Relaxed structures: In4Al3N7

The amount of C in In4Al3N7 was varied, by putting it in place of one N atom (site 3 of 4) in cells of 28 and 14 atoms. In each cell the atoms and the lattice relaxed.

In4Al3N7 (I-4m2), relaxed in PBEsol:
{"group": "I-4m2", "cell": {"a": 3.327, "c": 33.2}, "sites": [["Al", "2a", 0, 0, 0], ["Al", "4e", 0, 0, 0.1399], ["In", "4e", 0, 0, 0.2901], ["In", "4e", 0, 0, 0.43], ["N", "2d", 0, 0.5, 0.75], ["N", "4f", 0, 0.5, 0.0293], ["N", "4f", 0, 0.5, 0.1692], ["N", "4f", 0, 0.5, 0.6106]]}

In4Al3N7 (I-4m2), relaxed in r2SCAN+rVV10:
{"group": "I-4m2", "cell": {"a": 3.317, "c": 33.27}, "sites": [["Al", "2b", 0, 0, 0.5], ["Al", "4e", 0, 0, 0.3601], ["In", "4e", 0, 0, 0.0699], ["In", "4e", 0, 0, 0.2098], ["N", "2c", 0, 0.5, 0.25], ["N", "4f", 0, 0.5, 0.1107], ["N", "4f", 0, 0.5, 0.5292], ["N", "4f", 0, 0.5, 0.6691]]}

In4Al3N7 (I-4m2), relaxed in HSE06:
{"group": "I-4m2", "cell": {"a": 3.322, "c": 33.184}, "sites": [["Al", "2a", 0, 0, 0], ["Al", "4e", 0, 0, 0.1399], ["In", "4e", 0, 0, 0.2901], ["In", "4e", 0, 0, 0.43], ["N", "2d", 0, 0.5, 0.75], ["N", "4f", 0, 0.5, 0.0294], ["N", "4f", 0, 0.5, 0.1693], ["N", "4f", 0, 0.5, 0.6105]]}

C substituting for N (site 3 of 4) in In4Al3N7 (I-4m2), 7.14% C, relaxed in r2SCAN:
28
Lattice="-3.3005 3.3473 0 -3.2979 -3.3447 0 1.649 1.6724 16.8495" pbc="T T T"
Al -3.299 -0.001 0.02
Al 0 0.002 0.02
N -4.949 0.002 1.003
N -1.65 0.001 1.004
In -4.949 1.675 2.35
In -1.651 1.674 2.35
N -3.299 -1.672 3.721
N -3.3 1.674 3.722
Al -3.299 0.001 4.687
Al 0 0 4.687
N -4.949 0.002 5.667
N -1.65 0.001 5.673
In -4.949 1.672 7.017
In -1.65 1.677 7.017
N -3.299 -1.672 8.373
N -3.3 1.674 8.374
In -3.311 0.001 9.717
In -3.289 3.348 9.717
N -1.65 0.001 11.15
C -1.651 3.347 11.165
Al -1.65 -1.646 12.182
Al -1.65 1.647 12.182
N -3.3 1.674 13.186
N -0.001 1.673 13.188
In -3.309 0.002 14.532
In -3.291 3.347 14.532
N -1.65 0.001 15.899
N -1.651 3.347 15.912

C substituting for N (site 3 of 4) in In4Al3N7 (I-4m2), 7.14% C, relaxed in PBEsol:
28
Lattice="-3.3029 3.3469 0 -3.2999 -3.3438 0 1.6499 1.6719 16.7897" pbc="T T T"
Al -3.301 -0.001 0.019
Al 0 0.002 0.019
N -4.952 0.002 1.003
N -1.651 0.001 1.003
In -4.952 1.675 2.342
In -1.652 1.674 2.342
N -3.301 -1.671 3.706
N -3.302 1.674 3.707
Al -3.301 0.001 4.671
Al 0 0 4.671
N -4.952 0.002 5.652
N -1.651 0.001 5.659
In -4.953 1.672 6.996
In -1.651 1.677 6.996
N -3.301 -1.671 8.345
N -3.302 1.674 8.345
In -3.314 0.001 9.685
In -3.29 3.347 9.685
N -1.651 0.001 11.103
C -1.652 3.346 11.115
Al -1.651 -1.647 12.135
Al -1.65 1.648 12.135
N -3.302 1.674 13.14
N -0.001 1.673 13.143
In -3.311 0.002 14.479
In -3.293 3.346 14.479
N -1.651 0.001 15.839
N -1.652 3.346 15.852

C substituting for N (site 3 of 4) in In4Al3N7 (I-4m2), 7.14% C, relaxed in r2SCAN+rVV10:
28
Lattice="-3.2928 3.34 0 -3.2901 -3.3374 0 1.6451 1.6687 16.8188" pbc="T T T"
Al -3.291 -0.001 0.02
Al 0 0.002 0.02
N -4.937 0.002 1.001
N -1.646 0.001 1.002
In -4.937 1.671 2.346
In -1.647 1.67 2.346
N -3.291 -1.668 3.715
N -3.292 1.671 3.716
Al -3.291 0.001 4.678
Al 0 0 4.678
N -4.937 0.002 5.657
N -1.646 0.001 5.663
In -4.938 1.668 7.005
In -1.646 1.673 7.005
N -3.291 -1.668 8.358
N -3.292 1.671 8.359
In -3.302 0.001 9.698
In -3.282 3.34 9.698
N -1.646 0.001 11.129
C -1.647 3.339 11.144
Al -1.646 -1.642 12.159
Al -1.646 1.643 12.159
N -3.292 1.671 13.162
N -0.001 1.669 13.164
In -3.301 0.002 14.505
In -3.283 3.34 14.505
N -1.646 0.001 15.87
N -1.647 3.339 15.883

C substituting for N (site 3 of 4) in In4Al3N7 (I-4m2), 7.14% C, relaxed in HSE06:
28
Lattice="-3.2927 3.3452 0 -3.292 -3.3445 0 1.646 1.6722 16.7894" pbc="T T T"
Al -3.292 -0.002 0.021
Al 0 0.002 0.021
N -4.939 0.001 1.009
N -1.646 0 1.009
In -4.938 1.673 2.34
In -1.647 1.673 2.34
N -3.292 -1.672 3.702
N -3.293 1.673 3.703
Al -3.292 0 4.668
Al 0 0 4.668
N -4.939 0.001 5.653
N -1.646 0 5.659
In -4.938 1.67 6.987
In -1.648 1.676 6.987
N -3.292 -1.672 8.335
N -3.293 1.673 8.34
In -3.305 -0.002 9.665
In -3.28 3.347 9.665
N -1.646 0 11.099
C -1.647 3.345 11.134
Al -1.646 -1.643 12.148
Al -1.646 1.644 12.148
N 0 1.672 13.15
N -3.293 1.673 13.151
In -3.303 -0.001 14.483
In -3.282 3.346 14.483
N -1.646 0 15.839
N -1.647 3.345 15.852

C substituting for N (site 3 of 4) in In4Al3N7 (I-4m2), 14.3% C, relaxed in r2SCAN:
14
Lattice="0 -3.3493 0 -3.2857 0 0 1.6428 -1.6747 -17.0464" pbc="T T T"
Al -1.643 -1.675 -17.001
N 0 -1.675 -16.016
In 0 -3.349 -14.668
N -1.643 -3.349 -13.293
Al -1.643 -1.675 -12.325
N 0 -1.675 -11.34
In 0 -3.349 -9.991
N -1.643 -3.349 -8.633
In -1.643 -1.675 -7.282
C 0 -1.675 -5.77
Al 0 -3.349 -4.66
N -1.643 -3.349 -3.649
In -1.643 -1.675 -2.298
N 0 -1.675 -0.922

C substituting for N (site 3 of 4) in In4Al3N7 (I-4m2), 14.3% C, relaxed in PBEsol:
14
Lattice="0 -3.3447 0 -3.2868 0 0 1.6434 -1.6724 -17.0032" pbc="T T T"
Al -1.643 -1.672 -16.957
N 0 -1.672 -15.971
In 0 -3.345 -14.629
N -1.643 -3.345 -13.261
Al -1.643 -1.672 -12.292
N 0 -1.672 -11.305
In 0 -3.345 -9.961
N -1.643 -3.345 -8.609
In -1.643 -1.672 -7.262
C 0 -1.672 -5.77
Al 0 -3.345 -4.65
N -1.643 -3.345 -3.639
In -1.643 -1.672 -2.293
N 0 -1.672 -0.924

C substituting for N (site 3 of 4) in In4Al3N7 (I-4m2), 14.3% C, relaxed in r2SCAN+rVV10:
14
Lattice="0 -3.3399 0 -3.278 0 0 1.639 -1.6699 -17.0257" pbc="T T T"
Al -1.639 -1.67 -16.979
N 0 -1.67 -15.996
In 0 -3.34 -14.65
N -1.639 -3.34 -13.277
Al -1.639 -1.67 -12.31
N 0 -1.67 -11.326
In 0 -3.34 -9.979
N -1.639 -3.34 -8.623
In -1.639 -1.67 -7.275
C 0 -1.67 -5.767
Al 0 -3.34 -4.653
N -1.639 -3.34 -3.644
In -1.639 -1.67 -2.294
N 0 -1.67 -0.92

C substituting for N (site 3 of 4) in In4Al3N7 (I-4m2), 14.3% C, relaxed in HSE06:
14
Lattice="0 -3.3391 0 -3.2779 0 0 1.639 -1.6696 -17.0416" pbc="T T T"
Al -1.639 -1.67 -16.988
N 0 -1.67 -16
In 0 -3.339 -14.66
N -1.639 -3.339 -13.297
Al -1.639 -1.67 -12.322
N 0 -1.67 -11.334
In 0 -3.339 -9.994
N -1.639 -3.339 -8.642
In -1.639 -1.67 -7.303
C 0 -1.67 -5.794
Al 0 -3.339 -4.641
N -1.639 -3.339 -3.629
In -1.639 -1.67 -2.285
N 0 -1.67 -0.921
